Relaxed structures from a DFT study of Ta on Be's site in BeO (P63mc)

They can include metastable forms and reference structures, such as a clean host or a free molecule. Learned potentials proposed many of the starting structures, and made any amorphous part.

A periodic cell (Be51O52Ta, charge -5), relaxed in r2SCAN:
104
Lattice="6.7271 6.991 0 -2.6908 9.3213 0 4.0363 2.3303 8.741" pbc="T T T"
Be 1.331 3.53 0.108
Be 5.311 6.155 0.105
Be -1.251 8.406 0.086
Be 3.9 8.541 0.114
Be 5.291 11.038 0.096
Be -0.367 11.069 0.125
O 4.042 3.882 1.637
O 0.004 6.187 1.645
O 2.683 6.237 1.613
O 1.313 8.539 1.637
O 2.678 10.864 1.61
O 4.055 13.213 1.62
O 1.351 3.904 1.722
O 5.4 6.143 1.741
O -1.347 8.489 1.73
O 0.003 10.868 1.716
O 5.319 10.903 1.747
O 6.684 8.533 1.838
O 3.942 8.592 1.77
Be 2.658 3.087 2.147
Be 4.017 5.462 2.13
Be 2.726 12.403 2.083
Be 1.348 5.439 2.171
Be 0.005 7.746 2.207
Be 2.644 7.776 2.209
Be 5.342 7.76 2.183
Be -1.368 10.096 2.212
Be 1.334 10.094 2.152
Be 3.993 10.119 2.237
Be 6.712 10.094 2.209
Be 5.382 12.44 2.21
Be 4.043 14.728 2.234
O 2.641 3.083 3.72
O 4.011 5.506 3.697
O 2.763 12.38 3.665
O 1.345 5.449 3.816
O 0.01 7.762 3.809
O 2.675 7.768 3.827
O 8.068 7.761 3.84
O 1.351 10.095 3.809
O 5.388 12.431 3.825
O 4.043 14.744 3.849
O 5.359 7.767 3.853
O 4.029 10.095 3.862
O 6.707 10.118 3.857
Be 4.052 3.883 3.962
Be 1.341 3.901 4.364
Be 2.677 6.215 4.369
Be 5.383 6.211 4.364
Be 1.339 8.54 4.43
Be 4.023 8.532 4.394
Be 6.723 8.544 4.373
Be 0.002 10.871 4.355
Be 2.679 10.869 4.369
Be 5.375 10.886 4.4
Be 4.042 13.2 4.377
Be 6.727 13.218 4.433
Be 5.402 15.537 4.437
O 4.104 3.897 5.403
O 5.384 6.238 5.947
O 9.413 8.616 5.944
O 2.75 6.207 5.955
O 1.38 8.42 5.97
O 4.042 8.535 6.01
O 6.745 8.56 6.001
O 2.717 10.875 5.962
O 5.373 10.857 6.011
O 8.07 10.864 5.954
O 4.019 13.156 5.955
O 6.61 13.263 5.966
O 5.521 15.642 5.967
Be 2.991 3.267 6.346
Be 4.079 5.198 6.376
Be 2.523 12.566 6.415
Be 2.665 7.742 6.526
Be 8.13 7.77 6.515
Be 6.756 10.125 6.54
Be 6.743 14.762 6.478
Be 5.407 7.733 6.564
Be 4.012 10.094 6.55
Be 5.392 12.472 6.563
Be 6.149 5.094 6.826
Be 1.345 10.852 6.8
Be 8.739 12.053 6.81
O 5.53 12.376 8.149
O 6.903 5.486 8.18
O 8.091 7.736 8.199
O 5.449 7.833 8.154
O 2.63 7.873 8.198
O 4.069 9.982 8.204
O 6.68 10.111 8.193
O 6.782 14.765 8.199
Ta 4.073 3.908 8.3
O 8.132 12.418 8.283
O 8.056 17.154 8.275
O 3.931 5.948 8.401
O 3.088 12.1 8.355
O 9.068 9.929 8.643
Be 6.736 13.186 8.646
Be 4.095 8.461 8.688
Be 6.728 8.547 8.676
Be 5.347 10.904 8.676
Be 5.442 15.532 8.657
Be 8.063 15.595 8.67

A periodic cell (Be51O52Ta, charge -5, atomic moments summing to 1.4 μB), relaxed in r2SCAN:
104
Lattice="6.7271 6.991 0 -2.6908 9.3213 0 4.0363 2.3303 8.741" pbc="T T T"
Be 1.361 3.904 0.06
Be 5.364 6.217 0.065
Be -1.317 8.444 0.082
Be 3.879 8.57 0.11
Be 0.075 10.856 0.057
Be 5.304 10.997 0.114
O 4.048 3.89 1.626
O 0.005 6.187 1.647
O 2.686 6.251 1.609
O 1.312 8.543 1.644
O 2.681 10.862 1.618
O 4.051 13.21 1.618
O 1.385 3.927 1.709
O 5.407 6.179 1.714
O -1.348 8.483 1.731
O 0.035 10.873 1.698
O 3.956 8.597 1.766
O 6.723 8.56 1.839
O 5.304 10.911 1.766
Be 2.672 3.092 2.132
Be 4.034 5.48 2.112
Be 2.729 12.407 2.085
Be 1.357 5.452 2.194
Be -0.004 7.747 2.21
Be 2.657 7.781 2.211
Be 5.37 7.781 2.173
Be -1.356 10.09 2.193
Be 1.346 10.092 2.19
Be 3.999 10.118 2.248
Be 6.716 10.117 2.18
Be 5.374 12.444 2.215
Be 4.036 14.738 2.218
O 2.635 3.076 3.706
O 4.02 5.507 3.684
O 2.76 12.379 3.664
O 1.348 5.455 3.822
O 0.009 7.759 3.813
O 2.682 7.767 3.827
O 5.368 7.776 3.849
O 8.074 7.758 3.836
O 1.353 10.086 3.817
O 5.387 12.436 3.829
O 4.035 14.745 3.839
O 4.032 10.091 3.869
O 6.71 10.125 3.853
Be 4.045 3.881 3.952
Be 1.342 3.899 4.369
Be 2.687 6.212 4.374
Be 5.385 6.214 4.362
Be 1.339 8.53 4.437
Be 4.027 8.531 4.395
Be 6.732 8.55 4.369
Be 0 10.87 4.362
Be 2.68 10.865 4.374
Be 5.376 10.889 4.398
Be 4.037 13.204 4.369
Be 6.727 13.218 4.439
Be 5.394 15.534 4.437
O 4.077 3.879 5.394
O 5.386 6.243 5.947
O 9.401 8.596 5.943
O 4.018 13.156 5.947
O 2.755 6.203 5.956
O 1.375 8.393 5.97
O 4.045 8.529 6.018
O 6.73 8.563 6.011
O 2.72 10.856 5.954
O 5.364 10.87 6.021
O 8.053 10.863 5.957
O 6.596 13.255 5.975
O 5.504 15.631 5.974
Be 2.967 3.24 6.371
Be 4.053 5.154 6.376
Be 2.498 12.55 6.377
Be 2.66 7.723 6.532
Be 5.403 7.731 6.54
Be 8.128 7.765 6.52
Be 6.747 10.133 6.543
Be 5.374 12.473 6.532
Be 6.733 14.757 6.478
Be 3.997 10.089 6.556
Be 6.077 5.056 6.826
Be 1.346 10.867 6.825
Be 8.76 12.032 6.826
O 6.786 5.436 8.248
O 8.069 7.719 8.195
O 2.624 7.831 8.2
O 5.46 7.794 8.187
O 4.046 9.962 8.206
O 6.615 10.139 8.196
O 5.481 12.441 8.194
O 6.739 14.753 8.201
O 8.055 17.068 8.246
Ta 4.103 3.862 8.285
O 8.1 12.434 8.277
O 3.161 12.12 8.4
O 3.972 5.924 8.528
O 8.963 9.936 8.54
Be 4.053 8.459 8.701
Be 6.759 8.584 8.68
Be 5.299 10.886 8.697
Be 6.761 13.207 8.661
Be 5.399 15.527 8.65
Be 8.049 15.561 8.663

A periodic cell (Be51O52Ta, charge -4, atomic moments summing to 0.7 μB), relaxed in r2SCAN:
104
Lattice="6.7271 6.991 0 -2.6908 9.3213 0 4.0363 2.3303 8.741" pbc="T T T"
Be 1.364 3.92 0.061
Be 5.306 6.141 0.099
Be -1.268 8.418 0.097
Be 3.905 8.538 0.118
Be 0.057 10.843 0.061
Be 5.314 11.021 0.101
O 4.042 3.881 1.627
O 0.007 6.192 1.648
O 2.686 6.247 1.614
O 1.319 8.54 1.646
O 2.688 10.858 1.613
O 4.054 13.212 1.616
O 1.366 3.921 1.698
O 5.402 6.158 1.729
O -1.341 8.48 1.735
O 0.033 10.862 1.696
O 5.324 10.908 1.746
O 6.714 8.547 1.809
O 3.963 8.585 1.762
Be 2.664 3.085 2.124
Be 4.023 5.468 2.128
Be 2.731 12.404 2.085
Be 1.353 5.451 2.196
Be 0.005 7.745 2.226
Be 2.658 7.78 2.22
Be 5.366 7.768 2.191
Be -1.352 10.087 2.198
Be 1.353 10.09 2.193
Be 4.007 10.116 2.24
Be 6.718 10.105 2.195
Be 5.379 12.444 2.216
Be 4.042 14.729 2.231
O 2.629 3.073 3.697
O 4.014 5.508 3.692
O 2.761 12.381 3.665
O 1.347 5.452 3.821
O 0.012 7.759 3.826
O 2.681 7.772 3.833
O 5.368 7.772 3.85
O 8.071 7.757 3.834
O 1.353 10.091 3.82
O 6.711 10.118 3.849
O 5.39 12.433 3.831
O 4.038 14.743 3.845
Be 4.041 3.878 3.944
O 4.035 10.094 3.864
Be 1.341 3.897 4.354
Be 2.682 6.218 4.369
Be 5.385 6.211 4.358
Be 1.34 8.538 4.444
Be 4.028 8.535 4.394
Be 6.73 8.545 4.369
Be -0.003 10.869 4.352
Be 2.683 10.87 4.367
Be 5.379 10.888 4.396
Be 4.039 13.202 4.369
Be 6.729 13.216 4.444
Be 5.393 15.532 4.441
O 4.067 3.884 5.388
O 5.374 6.239 5.95
O 9.4 8.603 5.945
O 8.065 10.856 5.95
O 2.749 6.21 5.956
O 1.373 8.421 5.987
O 4.046 8.537 6.022
O 6.732 8.56 6.011
O 2.718 10.874 5.96
O 5.373 10.87 6.023
O 4.011 13.154 5.955
O 6.61 13.251 5.988
O 5.497 15.626 5.982
Be 2.948 3.248 6.333
Be 4.054 5.178 6.35
Be 2.483 12.566 6.37
Be 2.662 7.74 6.527
Be 5.4 7.735 6.536
Be 8.12 7.761 6.514
Be 4.007 10.1 6.545
Be 6.753 10.126 6.533
Be 5.376 12.472 6.529
Be 6.734 14.761 6.482
Be 6.097 5.068 6.812
Be 1.342 10.837 6.787
Be 8.722 12.058 6.794
O 6.768 5.428 8.25
O 8.06 7.715 8.203
O 5.45 7.801 8.189
O 2.636 7.853 8.204
O 4.064 9.995 8.208
O 6.658 10.129 8.196
O 5.46 12.432 8.199
O 6.746 14.761 8.205
Ta 4.045 3.9 8.273
O 8.124 12.415 8.277
O 8.056 17.149 8.269
O 3.98 5.913 8.448
O 3.072 12.141 8.419
O 9.048 9.909 8.579
Be 4.063 8.486 8.711
Be 6.745 8.573 8.693
Be 5.34 10.882 8.709
Be 6.762 13.201 8.668
Be 5.389 15.511 8.659
Be 8.054 15.587 8.672

A periodic cell (Be51O52Ta, charge -2, atomic moments summing to 0.7 μB), relaxed in r2SCAN:
104
Lattice="6.7271 6.991 0 -2.6908 9.3213 0 4.0363 2.3303 8.741" pbc="T T T"
Be 1.412 3.988 0.028
Be 0.007 6.246 0.005
Be 2.727 6.277 0.024
Be -1.416 8.615 0.038
Be 1.315 8.57 0.029
Be 0.086 10.91 0.033
Be 2.727 10.903 0.017
Be 5.41 10.882 0.039
Be 1.359 13.222 0.037
Be 4.047 13.216 0.018
Be 5.414 6.215 0.125
Be 4.016 8.588 0.135
Be 5.395 7.803 1.632
O 1.373 3.94 1.679
O 4.031 3.882 1.693
O -0.003 6.241 1.665
O 2.696 6.251 1.685
O -1.357 8.553 1.687
O 1.307 8.568 1.682
O 0.03 10.898 1.681
O 2.706 10.916 1.671
O 5.381 10.908 1.686
O 4.049 13.215 1.679
O 5.349 6.106 1.785
O 3.899 8.616 1.787
O 6.81 8.62 1.78
Be 2.691 3.122 2.197
Be 4.018 5.444 2.247
Be 1.351 5.489 2.183
Be -0.021 7.797 2.2
Be -1.362 10.118 2.195
Be 1.37 10.115 2.185
Be 4.04 10.122 2.242
Be 6.728 10.115 2.195
Be 5.389 12.447 2.2
Be 2.701 12.454 2.202
Be 4.027 14.776 2.237
Be 2.657 7.795 2.25
O 1.339 5.504 3.812
O 8.072 7.765 3.837
O 1.383 10.102 3.813
O 6.708 10.14 3.838
O 2.689 3.125 3.852
O 4.018 5.455 3.885
O -0.001 7.799 3.857
O 2.679 7.786 3.888
O 4.047 10.141 3.885
O 2.704 12.453 3.852
O 5.392 12.457 3.856
O 4.052 14.772 3.878
O 5.382 7.798 3.982
Be 1.29 3.953 4.29
Be 0.008 10.827 4.29
Be 4.058 3.918 4.367
Be 2.688 6.247 4.394
Be 5.393 6.281 4.374
Be 1.354 8.56 4.396
Be 4.071 8.554 4.387
Be 6.707 8.561 4.359
Be 2.704 10.891 4.386
Be 5.388 10.9 4.407
Be 4.054 13.236 4.391
Be 6.726 13.246 4.386
Be 5.38 15.564 4.403
O 7.987 10.991 5.858
O 6.761 17.771 5.858
O 4.054 3.907 6.002
O 5.421 6.247 6.039
O 2.692 6.254 6.027
O 1.356 8.55 6.032
O 2.701 10.883 6.019
O 4.069 13.24 6.02
O 6.728 13.252 6.028
O 4.039 8.574 6.07
O 6.772 8.601 6.058
O 5.379 10.907 6.059
O 5.39 15.564 6.053
Be 2.566 3.056 6.16
Be 4.058 5.549 6.568
Be 2.699 7.799 6.593
Be 5.419 7.819 6.567
Be 8.107 7.817 6.601
Be 1.345 10.112 6.555
Be 4.04 10.116 6.603
Be 6.762 10.147 6.602
Be 2.766 12.415 6.563
Be 5.404 12.458 6.586
Be 8.081 12.457 6.556
Be 4.052 14.791 6.582
Be 6.733 14.79 6.58
O 8.907 9.838 7.593
O 6.758 5.464 8.235
O 4.134 5.762 8.177
O 2.683 7.808 8.234
O 5.436 7.858 8.23
O 4.026 10.106 8.237
O 2.987 12.39 8.164
O 5.453 12.467 8.233
O 8.07 12.481 8.194
O 6.736 14.777 8.231
O 8.068 17.04 8.186
O 8.066 7.732 8.27
O 6.668 10.159 8.269
Ta 3.64 3.698 8.358

A periodic cell (Be51O52Ta, charge -3), relaxed in r2SCAN:
104
Lattice="6.7271 6.991 0 -2.6908 9.3213 0 4.0363 2.3303 8.741" pbc="T T T"
Be 5.346 6.176 -0.001
Be -1.291 8.423 0
Be 1.424 3.658 0.101
Be -0.398 11.085 0.058
Be 5.285 11.082 0.075
O -1.347 8.526 1.649
O 1.346 8.544 1.638
O 4.026 8.557 1.641
O 2.696 10.878 1.64
O 1.381 3.918 1.732
O 4.068 3.888 1.677
O 0.018 6.205 1.653
O 2.724 6.229 1.666
O 5.381 6.218 1.663
O -0.008 10.876 1.673
O 5.345 10.926 1.696
O 4.037 13.23 1.661
O 6.675 8.578 1.777
Be 1.329 10.104 2.137
Be 2.703 3.101 2.195
Be 4.05 5.429 2.213
Be 1.372 5.452 2.184
Be 0.008 7.769 2.172
Be 2.694 7.778 2.174
Be 5.38 7.788 2.187
Be -1.387 10.125 2.151
Be 4.033 10.105 2.186
Be 6.731 10.107 2.18
Be 2.704 12.427 2.187
Be 5.391 12.461 2.207
Be 4.037 14.777 2.2
O 2.678 3.085 3.818
O 1.366 5.458 3.836
O 0.019 7.76 3.807
O 2.705 7.779 3.817
O 5.369 7.769 3.836
O 8.061 7.757 3.811
O 1.35 10.088 3.799
O 4.052 10.089 3.821
O 6.724 10.122 3.849
O 2.724 12.403 3.809
O 5.403 12.444 3.837
O 4.037 14.76 3.828
O 4.044 5.411 3.868
Be 1.349 3.894 4.347
Be -0.013 10.841 4.347
Be 4.04 3.811 4.401
Be 2.711 6.226 4.383
Be 5.398 6.221 4.399
Be 1.347 8.546 4.358
Be 4.05 8.542 4.383
Be 6.736 8.547 4.355
Be 2.698 10.848 4.36
Be 5.387 10.884 4.378
Be 4.051 13.219 4.381
Be 6.748 13.217 4.386
Be 5.389 15.533 4.405
O 4.012 3.477 5.916
O 2.667 6.314 5.989
O 5.398 6.331 5.977
O 4.062 8.543 6.017
O 1.355 8.552 5.987
O 6.767 8.574 5.997
O 2.728 10.751 5.965
O 5.388 10.869 6.009
O 8.064 10.893 5.975
O 4.061 13.162 5.969
O 6.761 13.206 6.01
O 5.488 15.556 5.955
O 6.693 17.775 5.966
Be 8.071 7.679 6.537
Be 9.335 9.993 6.464
Be 1.337 10.093 6.519
Be 6.736 10.111 6.549
Be 2.772 12.347 6.519
Be 6.705 14.769 6.532
Be 2.677 7.835 6.56
Be 5.452 7.807 6.586
Be 4.061 10.073 6.565
Be 8.145 12.433 6.557
Be 5.399 12.452 6.586
Be 4.042 5.798 6.727
Be 6.118 5.126 6.843
O 9.145 9.895 8.102
O 2.979 12.088 8.089
Ta 4.083 4.134 8.168
O 6.932 5.513 8.205
O 8.092 7.723 8.211
O 2.608 7.937 8.206
O 5.496 7.881 8.186
O 4.094 10.012 8.209
O 6.718 10.117 8.197
O 5.517 12.384 8.166
O 8.141 12.439 8.214
O 6.785 14.757 8.207
O 8.045 17.109 8.192
O 3.974 6.151 8.279
Be 4.11 8.491 8.716
Be 6.774 8.555 8.722
Be 5.381 10.899 8.702
Be 8.035 10.861 8.729
Be 6.722 13.198 8.711
Be 5.459 15.538 8.727
Be 8.041 15.6 8.738

A periodic cell (Be51O52Ta, charge -3), relaxed in r2SCAN:
104
Lattice="6.7271 6.991 0 -2.6908 9.3213 0 4.0363 2.3303 8.741" pbc="T T T"
Be 1.321 3.662 0.037
Be 2.676 10.856 0.004
Be 4.03 13.238 0.004
Be 5.681 6.461 0.125
Be -1.654 8.852 0.184
Be -0.42 11.007 0.173
Ta 0.012 1.574 0.524
O 4.043 3.862 1.674
O 0.035 6.176 1.677
O 2.705 6.206 1.677
O 1.376 8.512 1.679
O 4.02 8.527 1.661
O 2.763 10.86 1.674
O 5.399 10.914 1.665
O 4.034 13.207 1.672
O 1.371 3.913 1.769
O 5.342 6.158 1.783
O -1.259 8.384 1.781
O 0.187 10.865 1.774
Be -1.182 10.001 2.081
Be 2.715 3.072 2.228
Be 1.374 5.446 2.199
Be 4.023 5.391 2.198
Be 0.059 7.707 2.211
Be 2.692 7.753 2.182
Be 1.439 10.062 2.201
Be 4.083 10.084 2.192
Be 2.703 12.413 2.181
Be 5.388 12.458 2.181
Be 4.056 14.754 2.236
Be 5.257 7.689 2.357
O 6.52 8.689 2.369
Be 6.726 10.271 2.395
O 2.697 7.768 3.847
O 4.077 10.08 3.849
O 2.705 12.41 3.835
O 5.389 12.445 3.837
O 2.693 3.096 3.876
O 4.017 5.401 3.865
O 1.36 5.469 3.855
O 0.038 7.741 3.879
O 8.125 7.727 3.87
O 1.394 10.061 3.855
O 4.043 14.749 3.871
O 5.282 7.688 3.983
O 6.736 10.235 3.996
Be 6.732 8.538 4.261
Be 1.369 3.933 4.42
Be 4.036 3.861 4.375
Be 2.691 6.225 4.373
Be 5.376 6.166 4.421
Be 1.36 8.528 4.399
Be 4.021 8.533 4.45
Be 0.017 10.836 4.369
Be 2.713 10.84 4.369
Be 4.058 13.21 4.371
Be 6.737 13.206 4.406
Be 5.408 15.531 4.388
Be 5.37 10.912 4.452
O 4.039 3.882 5.989
O 2.666 6.239 5.984
O 5.412 6.189 6.023
O 1.348 8.533 6.034
O 6.734 8.543 6.018
O 2.697 10.826 5.968
O 8.061 10.914 6.013
O 4.081 13.213 5.967
O 6.731 13.207 6.036
O 5.404 15.525 6.026
O 6.741 17.84 5.99
O 4.028 8.531 6.067
O 5.357 10.882 6.058
Be 2.737 12.399 6.45
Be 2.666 3.089 6.49
Be 4.029 5.464 6.499
Be 5.406 7.748 6.606
Be 2.688 7.776 6.588
Be 8.081 7.768 6.604
Be 1.351 10.098 6.572
Be 4.024 10.098 6.647
Be 6.715 10.084 6.566
Be 5.376 12.426 6.639
Be 8.072 12.44 6.567
Be 4.065 14.738 6.573
Be 6.729 14.757 6.584
O 2.889 12.317 7.937
O 3.963 5.684 8.018
O 9.198 10.04 8.009
O 6.786 5.438 8.177
O 5.401 7.749 8.235
O 8.036 7.721 8.209
O 2.664 7.809 8.224
O 4.115 10.035 8.218
O 6.71 10.071 8.21
O 5.49 12.375 8.212
O 8.082 12.445 8.205
O 6.74 14.748 8.226
O 8.066 17.048 8.179
Be 6.745 8.499 8.725
Be 4.075 8.554 8.738
Be 5.359 10.872 8.727
Be 8.034 10.854 8.681
Be 9.406 13.259 8.697
Be 5.382 15.545 8.73

A periodic cell (Be111O112Ta, charge +3), relaxed in r2SCAN:
224
Lattice="-1.3454 11.6517 -4.3705 -9.4179 6.991 4.3705 9.4179 -2.3303 8.741" pbc="T T T"
O -1.345 8.548 -2.728
O -2.699 10.866 -2.722
O 0.008 10.865 -2.723
O -4.047 13.205 -2.722
Be -1.346 10.077 -2.16
Be -2.802 12.364 -2.111
O 0 3.374 -0.568
O -1.369 5.496 -0.54
O -2.696 7.788 -0.541
O 0.001 7.786 -0.539
O -4.04 10.101 -0.536
O -1.347 10.104 -0.535
O 1.346 10.103 -0.538
O -5.381 12.424 -0.536
O -2.697 12.425 -0.532
O -6.713 14.745 -0.542
Ta -0.001 1.554 -0.204
Be -1.466 4.039 0.042
Be -2.715 6.261 0
Be 0 6.26 0.004
Be -4.034 8.552 -0.003
Be -1.346 8.553 0.004
Be 1.349 8.554 0.003
Be -5.376 10.878 0
Be -2.692 10.863 0.018
Be 0 10.864 0.018
Be -6.721 13.204 -0.004
Be -4.047 13.208 0.017
Be -1.346 13.202 0.014
Be -8.046 15.492 -0.002
Be -9.346 17.684 0.04
O -4.032 3.885 1.644
O -5.38 6.215 1.649
O -2.692 6.223 1.65
O -4.027 8.549 1.645
O -1.341 8.547 1.649
O 1.344 8.546 1.649
O -6.706 8.553 1.628
O -8.056 10.891 1.629
O -0.004 10.874 1.65
O 2.68 10.877 1.644
O -9.418 13.208 1.649
O -6.719 13.212 1.645
O -1.346 13.205 1.644
O -8.067 15.53 1.647
O -5.378 15.537 1.646
O -0.001 1.557 1.68
O -1.349 3.9 1.651
O 1.348 3.898 1.651
O 0.001 6.221 1.651
O 2.692 6.222 1.651
O 4.036 8.549 1.65
O -5.381 10.876 1.652
O -2.692 10.874 1.651
O -4.036 13.204 1.651
Be -2.709 3.119 2.21
Be 2.709 3.117 2.211
Be -4.03 5.441 2.185
Be 4.032 5.435 2.184
Be -1.351 5.482 2.204
Be 1.352 5.48 2.204
Be -5.338 7.763 2.171
Be -2.68 7.779 2.185
Be 0.001 7.782 2.189
Be 2.683 7.774 2.185
Be -6.706 10.111 2.161
Be -4.028 10.101 2.184
Be -1.347 10.099 2.189
Be 1.333 10.098 2.185
Be 3.993 10.094 2.171
Be -5.377 12.434 2.183
Be -2.69 12.426 2.187
Be -0.002 12.424 2.187
Be -8.057 12.47 2.171
Be -9.413 14.764 2.186
Be -6.715 14.763 2.183
Be -4.042 14.754 2.182
Be -8.041 17.063 2.2
Be 1.456 0.712 2.259
Be -0.001 3.236 2.26
O 1.351 0.774 3.838
O 4.039 0.778 3.834
O -2.685 3.104 3.837
O 0 3.112 3.841
O 2.685 3.102 3.837
O 5.38 3.107 3.833
O -6.69 5.389 3.828
O -4.02 5.431 3.832
O -1.34 5.438 3.842
O 1.34 5.437 3.843
O 4.022 5.42 3.832
O -7.843 7.636 3.801
O 5.345 7.719 3.828
O -5.32 7.762 3.829
O -2.672 7.768 3.834
O 0 7.765 3.841
O 2.678 7.762 3.835
O 6.498 9.967 3.802
O -6.751 10.086 3.839
O -4.037 10.099 3.836
O -1.351 10.098 3.836
O 1.324 10.097 3.834
O 3.976 10.093 3.83
O -5.384 12.429 3.836
O -2.693 12.428 3.835
O -0.003 12.429 3.834
O -8.049 12.487 3.831
O -6.719 14.778 3.833
O -4.039 14.758 3.831
Be -2.693 15.501 4.336
Be 4.032 -0.774 4.37
Be 2.702 1.555 4.388
Be 5.377 1.562 4.365
Be -4.031 3.88 4.371
Be -1.355 3.89 4.385
Be 1.356 3.889 4.385
Be 4.035 3.876 4.372
Be -5.344 6.194 4.371
Be -2.684 6.218 4.368
Be 0 6.22 4.373
Be 2.688 6.211 4.368
Be 5.354 6.17 4.368
Be 6.655 8.363 4.411
Be -3.984 8.548 4.37
Be -1.338 8.55 4.366
Be 1.337 8.546 4.365
Be 4 8.526 4.37
Be -6.533 8.573 4.411
Be -5.345 10.895 4.374
Be -2.686 10.877 4.368
Be -0.014 10.875 4.367
Be 2.637 10.875 4.369
Be 5.188 10.906 4.412
Be -7.952 11.03 4.413
Be -4.033 13.202 4.363
Be -1.347 13.192 4.362
Be 1.339 13.199 4.362
Be -6.701 13.251 4.372
Be -5.381 15.544 4.363
O 6.707 -0.767 5.999
O 2.689 1.552 6.022
O 5.381 1.555 6.022
O -1.348 3.885 6.024
O 1.346 3.883 6.024
O 4.033 3.88 6.019
O 6.72 3.893 6.014
O -5.377 6.213 6.016
O -2.689 6.214 6.021
O 0 6.215 6.046
O 2.69 6.211 6.021
O 5.375 6.21 6.016
O -6.718 8.542 6.019
O -4.029 8.545 6.018
O -1.343 8.546 6.022
O 1.344 8.545 6.021
O 4.033 8.543 6.016
O -5.388 10.871 6.014
O -2.695 10.875 6.019
O -0.004 10.875 6.019
O 2.685 10.872 6.018
O -4.043 13.196 6.015
O -1.346 13.205 6.022
O 1.349 13.196 6.014
O -2.696 15.516 5.999
Be 6.706 0.791 6.531
Be -0.001 3.099 6.547
Be 5.375 3.113 6.549
Be 8.057 3.149 6.541
Be -1.363 5.429 6.523
Be 1.364 5.427 6.523
Be 4.036 5.428 6.55
Be -2.687 7.772 6.544
Be 0 7.792 6.52
Be 2.686 7.766 6.544
Be -1.348 10.105 6.545
Be 1.336 10.103 6.548
Be -2.695 12.421 6.547
Be 0.001 12.42 6.547
Be -4.066 14.727 6.539
Be -1.346 14.735 6.529
Be 4.028 0.776 6.552
Be 2.696 3.1 6.553
Be -4.032 5.432 6.55
Be 6.719 5.441 6.553
Be 5.35 7.742 6.57
Be -5.343 7.756 6.57
Be -4.031 10.099 6.556
Be 3.998 10.084 6.569
Be 2.691 12.421 6.552
O 4.036 0.776 8.204
O 6.748 0.768 8.209
O 0 3.102 8.197
O 2.694 3.105 8.202
O 5.383 3.111 8.205
O -4.036 5.442 8.2
O -1.344 5.438 8.223
O 1.345 5.437 8.223
O 4.039 5.436 8.2
O -2.693 7.773 8.197
O 0 7.767 8.223
O 2.694 7.77 8.197
O -1.348 10.103 8.2
O 1.345 10.101 8.2
O -2.694 12.43 8.202
O 0.001 12.428 8.204
O -1.345 14.783 8.208
Be 0 6.215 8.453
Be 5.345 1.576 8.743
Be 1.348 3.849 8.707
Be 4.035 3.885 8.732
Be -2.72 6.232 8.707
Be 2.721 6.228 8.707
Be -1.372 8.566 8.706
Be 1.372 8.564 8.707
Be -2.698 10.875 8.732
Be -0.001 10.874 8.731
Be -1.346 13.163 8.742
O 1.35 3.863 10.37
O -1.362 8.562 10.37
O 0.001 6.216 10.711
Be -1.454 5.377 10.761
Be 1.455 5.375 10.761
Be 0 7.896 10.76
Be 2.719 3.074 10.91
